Relaxed structures: Li2Ga2Se3S

Biaxial strain was applied to Li2Ga2Se3S in the (001) plane. Positive strain is tensile. Indices refer to the conventional cell of the ordered crystal (Cm). The atoms and the rest of the lattice relaxed, so that the only stress is the imposed one.

Li2Ga2Se3S (Cm), relaxed in PBEsol (VASP):
{"group": "Cm", "cell": {"a": 13.382, "b": 3.928, "c": 6.783, "beta": 99.78}, "sites": [["Ga", "2a", 0.361, 0.5, 0.6124], ["Ga", "2a", 0.3628, 0, 0.1269], ["Li", "2a", 0.1269, 0, 0.3779], ["Li", "2a", 0.1413, 0.5, 0.8803], ["S", "2a", 0.4359, 0.5, 0.3123], ["Se", "2a", 0.1885, 0.5, 0.5592], ["Se", "2a", 0.1904, 0, 0.0682], ["Se", "2a", 0.4431, 0, 0.8129]]}

Li2Ga2Se3S (Cm), -1% biaxial strain in the (001) plane, relaxed in PBEsol (VASP):
{"group": "Cm", "cell": {"a": 13.248, "b": 3.889, "c": 6.841, "beta": 99.22}, "sites": [["Ga", "2a", 0.1369, 0.5, 0.8719], ["Ga", "2a", 0.1386, 0, 0.3864], ["Li", "2a", 0.3584, 0, 0.1213], ["Li", "2a", 0.3731, 0.5, 0.6236], ["S", "2a", 0.0636, 0, 0.6877], ["Se", "2a", 0.0563, 0.5, 0.1869], ["Se", "2a", 0.3107, 0.5, 0.9316], ["Se", "2a", 0.3124, 0, 0.4404]]}

Li2Ga2Se3S (Cm), +1% biaxial strain in the (001) plane, relaxed in PBEsol (VASP):
{"group": "Cm", "cell": {"a": 13.516, "b": 3.967, "c": 6.73, "beta": 100.4}, "sites": [["Ga", "2a", 0.1374, 0.5, 0.874], ["Ga", "2a", 0.1393, 0, 0.3885], ["Li", "2a", 0.3588, 0, 0.1185], ["Li", "2a", 0.3729, 0.5, 0.6211], ["S", "2a", 0.0647, 0, 0.6874], ["Se", "2a", 0.0575, 0.5, 0.1868], ["Se", "2a", 0.3086, 0.5, 0.9323], ["Se", "2a", 0.3106, 0, 0.4414]]}

Li2Ga2Se3S (Cm), +2% biaxial strain in the (001) plane, relaxed in PBEsol (VASP):
{"group": "Cm", "cell": {"a": 13.651, "b": 4.007, "c": 6.68, "beta": 101.07}, "sites": [["Ga", "2a", 0.1376, 0.5, 0.8748], ["Ga", "2a", 0.1397, 0, 0.3895], ["Li", "2a", 0.3589, 0, 0.1175], ["Li", "2a", 0.3727, 0.5, 0.6202], ["S", "2a", 0.0654, 0, 0.6869], ["Se", "2a", 0.0583, 0.5, 0.1863], ["Se", "2a", 0.3076, 0.5, 0.9328], ["Se", "2a", 0.3098, 0, 0.442]]}

Li2Ga2Se3S (Cm), +2% biaxial strain in the (001) plane, other dimensions held, relaxed in PBEsol (VASP):
{"group": "Cm", "cell": {"a": 13.65, "b": 4.007, "c": 6.788, "beta": 99.97}, "sites": [["Ga", "2a", 0.1379, 0.5, 0.8747], ["Ga", "2a", 0.1398, 0, 0.3894], ["Li", "2a", 0.3581, 0, 0.117], ["Li", "2a", 0.3717, 0.5, 0.6194], ["S", "2a", 0.0662, 0, 0.6889], ["Se", "2a", 0.0592, 0.5, 0.1887], ["Se", "2a", 0.3076, 0.5, 0.9317], ["Se", "2a", 0.3096, 0, 0.4403]]}
